Relaxed structures: GeBi2Se4

In a sheet of GeBi2Se4, every Bi atom was replaced by Sc, Ga or Sb. Each began in the structure of GeBi2Se4, and the atoms and the in-plane lattice relaxed within its symmetry.

A sheet of GeBi2Se4, relaxed in PBEsol (GPAW):
7
Lattice="4.0302 0 0 -2.0151 3.4902 0 0 0 23.5626" pbc="T T F"
Se 0 0 6.583
Ge 2.015 1.163 7.811
Se 0 2.327 9.852
Bi 0 0 11.497
Se 2.015 1.163 13.453
Bi 0 2.327 15.421
Se 0 0 17.026

A sheet of GeBi2Se4, relaxed in LDA (VASP):
7
Lattice="4.003 0 0 -2.0015 3.4667 0 0 0 23.5626" pbc="T T F"
Se 0 0 6.629
Ge 2.001 1.156 7.847
Se 0 2.311 9.845
Bi 0 0 11.491
Se 2.001 1.156 13.438
Bi 0 2.311 15.396
Se 0 0 16.997

A sheet of GeSc2Se4, relaxed in PBEsol (GPAW):
7
Lattice="3.7701 0 0 -1.8851 3.265 0 0 0 22.9104" pbc="T T F"
Se 0 0 6.17
Ge 1.885 1.088 7.539
Se 0 2.177 9.982
Sc 0 0 11.432
Se 1.885 1.088 13.141
Sc 0 2.177 14.906
Se 0 0 16.286

A sheet of GeSc2Se4, relaxed in LDA (CP2K):
7
Lattice="3.7358 0 0 -1.8679 3.2353 0 0 0 22.9104" pbc="T T F"
Se 0 0 6.224
Ge 1.868 1.078 7.583
Se 0 2.157 9.987
Sc 0 0 11.434
Se 1.868 1.078 13.122
Sc 0 2.157 14.866
Se 0 0 16.24

A sheet of GeGa2Se4, unstable to distortion according to a learned potential, relaxed in PBEsol (GPAW):
7
Lattice="3.73 0 0 -1.865 3.2303 0 0 0 22.58" pbc="T T F"
Se 0 0 6.416
Ge 1.865 1.077 7.789
Se 0 2.154 9.789
Ga 0 0 11.179
Se 1.865 1.077 12.755
Ga 0 2.154 14.583
Se 0 0 15.815

A sheet of GeGa2Se4, unstable to distortion according to a learned potential, relaxed in LDA (CP2K):
7
Lattice="3.7025 0 0 -1.8512 3.2065 0 0 0 22.58" pbc="T T F"
Se 0 0 6.445
Ge 1.851 1.069 7.806
Se 0 2.138 9.801
Ga 0 0 11.182
Se 1.851 1.069 12.742
Ga 0 2.138 14.566
Se 0 0 15.783

A sheet of GeSb2Se4, relaxed in LDA (VASP):
7
Lattice="3.923 0 0 -1.9615 3.3974 0 0 0 22.95" pbc="T T F"
Se 0 0 6.356
Ge 1.961 1.132 7.621
Se 0 2.265 9.63
Sb 0 0 11.245
Se 1.961 1.132 13.133
Sb 0 2.265 15.018
Se 0 0 16.589

A sheet of GeSb2Se4, relaxed in r2SCAN (VASP):
7
Lattice="3.9822 0 0 -1.9911 3.4487 0 0 0 22.95" pbc="T T F"
Se 0 0 6.101
Ge 1.991 1.15 7.366
Se 0 2.299 9.733
Sb 0 0 11.319
Se 1.991 1.15 13.23
Sb 0 2.299 15.141
Se 0 0 16.703
